Relaxed structures: Mn5CoNi

Biaxial strain was applied to Mn5CoNi in the (0001) plane. Positive strain is tensile. The atoms and the rest of the lattice relaxed, so that the only stress is the imposed one.

Mn5CoNi (R3m), relaxed in r2SCAN:
{"group": "R3m", "cell": {"a": 2.444, "c": 42.054}, "sites": [["Co", "3a", 0, 0, 0.001], ["Mn", "3a", 0, 0, 0.1425], ["Mn", "3a", 0, 0, 0.4284], ["Mn", "3a", 0, 0, 0.5707], ["Mn", "3a", 0, 0, 0.7139], ["Mn", "3a", 0, 0, 0.8577], ["Ni", "3a", 0, 0, 0.2858]]}

Mn5CoNi (R3m), relaxed in r2SCAN+rVV10:
{"group": "R3m", "cell": {"a": 2.437, "c": 41.941}, "sites": [["Co", "3a", 0, 0, 0.9991], ["Mn", "3a", 0, 0, 0.1423], ["Mn", "3a", 0, 0, 0.2861], ["Mn", "3a", 0, 0, 0.4292], ["Mn", "3a", 0, 0, 0.5716], ["Mn", "3a", 0, 0, 0.8575], ["Ni", "3a", 0, 0, 0.7142]]}

Mn5CoNi (R3m), relaxed in HSE06:
{"group": "R3m", "cell": {"a": 2.43, "c": 41.87}, "sites": [["Co", "3a", 0, 0, 0.0009], ["Mn", "3a", 0, 0, 0.1426], ["Mn", "3a", 0, 0, 0.4282], ["Mn", "3a", 0, 0, 0.5704], ["Mn", "3a", 0, 0, 0.7145], ["Mn", "3a", 0, 0, 0.8577], ["Ni", "3a", 0, 0, 0.2857]]}

Mn5CoNi (R3m), -2% biaxial strain in the (0001) plane, relaxed in r2SCAN:
{"group": "R3m", "cell": {"a": 2.395, "c": 42.504}, "sites": [["Co", "3a", 0, 0, 0.001], ["Mn", "3a", 0, 0, 0.1424], ["Mn", "3a", 0, 0, 0.4284], ["Mn", "3a", 0, 0, 0.5708], ["Mn", "3a", 0, 0, 0.7138], ["Mn", "3a", 0, 0, 0.8577], ["Ni", "3a", 0, 0, 0.2859]]}

Mn5CoNi (R3m), -2% biaxial strain in the (0001) plane, relaxed in PBEsol:
{"group": "R3m", "cell": {"a": 2.389, "c": 42.4}, "sites": [["Co", "3a", 0, 0, 0.001], ["Mn", "3a", 0, 0, 0.1423], ["Mn", "3a", 0, 0, 0.4285], ["Mn", "3a", 0, 0, 0.5708], ["Mn", "3a", 0, 0, 0.7137], ["Mn", "3a", 0, 0, 0.8578], ["Ni", "3a", 0, 0, 0.2859]]}

Mn5CoNi (R3m), -2% biaxial strain in the (0001) plane, relaxed in r2SCAN+rVV10:
{"group": "R3m", "cell": {"a": 2.389, "c": 42.386}, "sites": [["Co", "3a", 0, 0, 0.0009], ["Mn", "3a", 0, 0, 0.1425], ["Mn", "3a", 0, 0, 0.4284], ["Mn", "3a", 0, 0, 0.5708], ["Mn", "3a", 0, 0, 0.7138], ["Mn", "3a", 0, 0, 0.8577], ["Ni", "3a", 0, 0, 0.2859]]}

Mn5CoNi (R3m), -2% biaxial strain in the (0001) plane, relaxed in HSE06:
{"group": "R3m", "cell": {"a": 2.382, "c": 42.344}, "sites": [["Co", "3a", 0, 0, 0.0009], ["Mn", "3a", 0, 0, 0.1426], ["Mn", "3a", 0, 0, 0.4284], ["Mn", "3a", 0, 0, 0.5704], ["Mn", "3a", 0, 0, 0.7143], ["Mn", "3a", 0, 0, 0.8577], ["Ni", "3a", 0, 0, 0.2857]]}

Mn5CoNi (R3m), -1% biaxial strain in the (0001) plane, relaxed in r2SCAN:
{"group": "R3m", "cell": {"a": 2.419, "c": 42.282}, "sites": [["Co", "3a", 0, 0, 0.001], ["Mn", "3a", 0, 0, 0.1425], ["Mn", "3a", 0, 0, 0.4284], ["Mn", "3a", 0, 0, 0.5707], ["Mn", "3a", 0, 0, 0.7138], ["Mn", "3a", 0, 0, 0.8577], ["Ni", "3a", 0, 0, 0.2859]]}

Mn5CoNi (R3m), -1% biaxial strain in the (0001) plane, relaxed in PBEsol:
{"group": "R3m", "cell": {"a": 2.413, "c": 42.17}, "sites": [["Co", "3a", 0, 0, 0.999], ["Mn", "3a", 0, 0, 0.1423], ["Mn", "3a", 0, 0, 0.2862], ["Mn", "3a", 0, 0, 0.4293], ["Mn", "3a", 0, 0, 0.5715], ["Mn", "3a", 0, 0, 0.8576], ["Ni", "3a", 0, 0, 0.7142]]}

Mn5CoNi (R3m), -1% biaxial strain in the (0001) plane, relaxed in r2SCAN+rVV10:
{"group": "R3m", "cell": {"a": 2.413, "c": 42.167}, "sites": [["Co", "3a", 0, 0, 0.0009], ["Mn", "3a", 0, 0, 0.1425], ["Mn", "3a", 0, 0, 0.4284], ["Mn", "3a", 0, 0, 0.5708], ["Mn", "3a", 0, 0, 0.7138], ["Mn", "3a", 0, 0, 0.8577], ["Ni", "3a", 0, 0, 0.2859]]}

Mn5CoNi (R3m), -1% biaxial strain in the (0001) plane, relaxed in HSE06:
{"group": "R3m", "cell": {"a": 2.406, "c": 42.117}, "sites": [["Co", "3a", 0, 0, 0.0009], ["Mn", "3a", 0, 0, 0.1426], ["Mn", "3a", 0, 0, 0.4284], ["Mn", "3a", 0, 0, 0.5704], ["Mn", "3a", 0, 0, 0.7143], ["Mn", "3a", 0, 0, 0.8577], ["Ni", "3a", 0, 0, 0.2857]]}

Mn5CoNi (R3m), +1% biaxial strain in the (0001) plane, relaxed in r2SCAN:
{"group": "R3m", "cell": {"a": 2.468, "c": 41.815}, "sites": [["Co", "3a", 0, 0, 0.001], ["Mn", "3a", 0, 0, 0.1425], ["Mn", "3a", 0, 0, 0.4285], ["Mn", "3a", 0, 0, 0.5707], ["Mn", "3a", 0, 0, 0.714], ["Mn", "3a", 0, 0, 0.8577], ["Ni", "3a", 0, 0, 0.2858]]}

Mn5CoNi (R3m), +1% biaxial strain in the (0001) plane, relaxed in PBEsol:
{"group": "R3m", "cell": {"a": 2.462, "c": 41.687}, "sites": [["Co", "3a", 0, 0, 0.0011], ["Mn", "3a", 0, 0, 0.1425], ["Mn", "3a", 0, 0, 0.4285], ["Mn", "3a", 0, 0, 0.5706], ["Mn", "3a", 0, 0, 0.7139], ["Mn", "3a", 0, 0, 0.8577], ["Ni", "3a", 0, 0, 0.2857]]}

Mn5CoNi (R3m), +1% biaxial strain in the (0001) plane, relaxed in r2SCAN+rVV10:
{"group": "R3m", "cell": {"a": 2.462, "c": 41.703}, "sites": [["Co", "3a", 0, 0, 0.9991], ["Mn", "3a", 0, 0, 0.1423], ["Mn", "3a", 0, 0, 0.2861], ["Mn", "3a", 0, 0, 0.4293], ["Mn", "3a", 0, 0, 0.5716], ["Mn", "3a", 0, 0, 0.8575], ["Ni", "3a", 0, 0, 0.7142]]}

Mn5CoNi (R3m), +1% biaxial strain in the (0001) plane, relaxed in HSE06:
{"group": "R3m", "cell": {"a": 2.454, "c": 41.643}, "sites": [["Co", "3a", 0, 0, 0.0009], ["Mn", "3a", 0, 0, 0.1426], ["Mn", "3a", 0, 0, 0.4281], ["Mn", "3a", 0, 0, 0.5704], ["Mn", "3a", 0, 0, 0.7145], ["Mn", "3a", 0, 0, 0.8577], ["Ni", "3a", 0, 0, 0.2857]]}

Mn5CoNi (R3m), +2% biaxial strain in the (0001) plane, relaxed in r2SCAN:
{"group": "R3m", "cell": {"a": 2.493, "c": 41.573}, "sites": [["Co", "3a", 0, 0, 0.001], ["Mn", "3a", 0, 0, 0.1425], ["Mn", "3a", 0, 0, 0.4285], ["Mn", "3a", 0, 0, 0.5706], ["Mn", "3a", 0, 0, 0.714], ["Mn", "3a", 0, 0, 0.8576], ["Ni", "3a", 0, 0, 0.2857]]}

Mn5CoNi (R3m), +2% biaxial strain in the (0001) plane, relaxed in PBEsol:
{"group": "R3m", "cell": {"a": 2.486, "c": 41.449}, "sites": [["Co", "3a", 0, 0, 0.9989], ["Mn", "3a", 0, 0, 0.1424], ["Mn", "3a", 0, 0, 0.286], ["Mn", "3a", 0, 0, 0.4294], ["Mn", "3a", 0, 0, 0.5715], ["Mn", "3a", 0, 0, 0.8575], ["Ni", "3a", 0, 0, 0.7143]]}

Mn5CoNi (R3m), +2% biaxial strain in the (0001) plane, relaxed in r2SCAN+rVV10:
{"group": "R3m", "cell": {"a": 2.486, "c": 41.463}, "sites": [["Co", "3a", 0, 0, 0.001], ["Mn", "3a", 0, 0, 0.1425], ["Mn", "3a", 0, 0, 0.4285], ["Mn", "3a", 0, 0, 0.5707], ["Mn", "3a", 0, 0, 0.714], ["Mn", "3a", 0, 0, 0.8576], ["Ni", "3a", 0, 0, 0.2857]]}

Mn5CoNi (R3m), +2% biaxial strain in the (0001) plane, relaxed in HSE06:
{"group": "R3m", "cell": {"a": 2.479, "c": 41.447}, "sites": [["Co", "3a", 0, 0, 0.0008], ["Mn", "3a", 0, 0, 0.1427], ["Mn", "3a", 0, 0, 0.428], ["Mn", "3a", 0, 0, 0.5705], ["Mn", "3a", 0, 0, 0.7145], ["Mn", "3a", 0, 0, 0.8578], ["Ni", "3a", 0, 0, 0.2857]]}

Mn5CoNi (R3m), +2% biaxial strain in the (0001) plane, other dimensions held, relaxed in r2SCAN:
{"group": "R3m", "cell": {"a": 2.493, "c": 42.054}, "sites": [["Co", "3a", 0, 0, 0.0011], ["Mn", "3a", 0, 0, 0.1425], ["Mn", "3a", 0, 0, 0.4285], ["Mn", "3a", 0, 0, 0.5705], ["Mn", "3a", 0, 0, 0.714], ["Mn", "3a", 0, 0, 0.8577], ["Ni", "3a", 0, 0, 0.2857]]}

Mn5CoNi (R3m), +2% biaxial strain in the (0001) plane, other dimensions held, relaxed in PBEsol:
{"group": "R3m", "cell": {"a": 2.486, "c": 41.93}, "sites": [["Co", "3a", 0, 0, 0.9988], ["Mn", "3a", 0, 0, 0.1423], ["Mn", "3a", 0, 0, 0.286], ["Mn", "3a", 0, 0, 0.4295], ["Mn", "3a", 0, 0, 0.5715], ["Mn", "3a", 0, 0, 0.8576], ["Ni", "3a", 0, 0, 0.7143]]}

Mn5CoNi (R3m), +2% biaxial strain in the (0001) plane, other dimensions held, relaxed in r2SCAN+rVV10:
{"group": "R3m", "cell": {"a": 2.486, "c": 41.938}, "sites": [["Co", "3a", 0, 0, 0.0011], ["Mn", "3a", 0, 0, 0.1425], ["Mn", "3a", 0, 0, 0.4285], ["Mn", "3a", 0, 0, 0.5706], ["Mn", "3a", 0, 0, 0.714], ["Mn", "3a", 0, 0, 0.8577], ["Ni", "3a", 0, 0, 0.2857]]}

Mn5CoNi (R3m), +2% biaxial strain in the (0001) plane, other dimensions held, relaxed in HSE06:
{"group": "R3m", "cell": {"a": 2.479, "c": 41.862}, "sites": [["Co", "3a", 0, 0, 0.0009], ["Mn", "3a", 0, 0, 0.1426], ["Mn", "3a", 0, 0, 0.428], ["Mn", "3a", 0, 0, 0.5703], ["Mn", "3a", 0, 0, 0.7147], ["Mn", "3a", 0, 0, 0.8577], ["Ni", "3a", 0, 0, 0.2857]]}
